Monoclinic La3TiO6 from first principles

La3TiO6 was built from La3YO6 (Pm; itself made from La2O3 by substitution) by replacing Y by Ti.

How was it computed?
VASP relaxed the cell in PBE, with PBE PAW potentials (O, Ti_sv, La), a 520 eV cutoff, Gaussian smearing of 0.02 eV. A copy was also relaxed with the machine-learned potential MACE-MPA-0.

Computing times, on virtual CPUs of a shared server
Method | k-points | One run
PBE (VASP) | 4×7×4 | 4.4 min on 8 CPUs
HSE06 (VASP) | 3×4×2 | 15 min on 16 CPUs
MACE-MPA-0 | n/a | under 1 s on 1 CPU
One run is the wall time to compute the 10-atom cell from scratch, at fixed geometry with those k-points, plus any analysis of its bands, orbitals and charges, which differs between methods.

The relaxed crystal lies within 0.1 Å of the higher symmetry Amm2. In a test of crystals so near a higher symmetry, about one in twenty had stopped over 1 meV per atom short of its minimum. PBE often misses the gap of magnetic compounds like this one. The spins were started parallel, and another order may lie lower.

What does the calculation predict?
Method | Formation energy (eV/atom) | Spin moment per atom (μB) | Volume per atom (Å³) | Bulk modulus (GPa)
PBE | −3.271 | 0.10 | 15.43 | n/a
MACE-MPA-0 | −3.435 | n/a | 15.41 | 110

It has no band gap in PBE. WC in the program GPAW has no result, as it didn't converge within the allowed steps.

What is known of its stability?
At 0 K, MACE-MPA-0 finds no imaginary vibration in a supercell of 80 atoms.

Where are the atoms?
The crystal is monoclinic (Pm). Its primitive cell in POSCAR format:
La3TiO6
1.0
6.3151 0 -0.4557
0 3.8884 0
-0.5011 0 6.3199
O Ti La
6 1 3
Direct
0.6218 0.5 0.8715
0.3359 0 0.5841
0.0478 0 0.9958
0.6338 0 0.2858
0.2738 0.5 0.2244
0.9212 0.5 0.5721
0.3262 0 0.2771
0.2479 0.5 0.8089
0.7327 0 0.6823
0.8588 0.5 0.198

La has 7 O at 2.34 to 2.71 Å; Ti has 5 O at 1.94 to 2.31 Å.